Relaxed structures: Sc5Ga2N7

Biaxial strain was applied to Sc5Ga2N7 in the (0001) plane. Positive strain is tensile. Indices refer to the conventional cell of the ordered crystal (R-3m). On the cubic axes of the simpler crystal in which Sc and Ga aren't told apart, (0001) is of the type {111}. The atoms and the rest of the lattice relaxed, so that the only stress is the imposed one.

Sc5Ga2N7 (R-3m), +0.5% biaxial strain in the (0001) plane, relaxed in PBE (VASP):
{"group": "R-3m", "cell": {"a": 3.182, "c": 53.234}, "sites": [["Ga", "6c", 0, 0, 0.0711], ["N", "3a", 0, 0, 0], ["N", "6c", 0, 0, 0.1421], ["N", "6c", 0, 0, 0.2847], ["N", "6c", 0, 0, 0.4269], ["Sc", "3b", 0, 0, 0.5], ["Sc", "6c", 0, 0, 0.2159], ["Sc", "6c", 0, 0, 0.358]]}

Sc5Ga2N7 (R-3m), +1% biaxial strain in the (0001) plane, relaxed in PBE (VASP):
{"group": "R-3m", "cell": {"a": 3.198, "c": 53.119}, "sites": [["Ga", "6c", 0, 0, 0.0711], ["N", "3a", 0, 0, 0], ["N", "6c", 0, 0, 0.1421], ["N", "6c", 0, 0, 0.2848], ["N", "6c", 0, 0, 0.4269], ["Sc", "3b", 0, 0, 0.5], ["Sc", "6c", 0, 0, 0.2159], ["Sc", "6c", 0, 0, 0.358]]}

Sc5Ga2N7 (R-3m), +1.5% biaxial strain in the (0001) plane, relaxed in PBE (VASP):
{"group": "R-3m", "cell": {"a": 3.213, "c": 53.002}, "sites": [["Ga", "6c", 0, 0, 0.0711], ["N", "3a", 0, 0, 0], ["N", "6c", 0, 0, 0.1421], ["N", "6c", 0, 0, 0.2848], ["N", "6c", 0, 0, 0.4269], ["Sc", "3b", 0, 0, 0.5], ["Sc", "6c", 0, 0, 0.2159], ["Sc", "6c", 0, 0, 0.358]]}

Sc5Ga2N7 (R-3m), +1.5% biaxial strain in the (0001) plane, other dimensions held, relaxed in PBE (VASP):
{"group": "R-3m", "cell": {"a": 3.213, "c": 53.351}, "sites": [["Ga", "6c", 0, 0, 0.0711], ["N", "3a", 0, 0, 0], ["N", "6c", 0, 0, 0.1421], ["N", "6c", 0, 0, 0.2848], ["N", "6c", 0, 0, 0.4269], ["Sc", "3b", 0, 0, 0.5], ["Sc", "6c", 0, 0, 0.2158], ["Sc", "6c", 0, 0, 0.358]]}
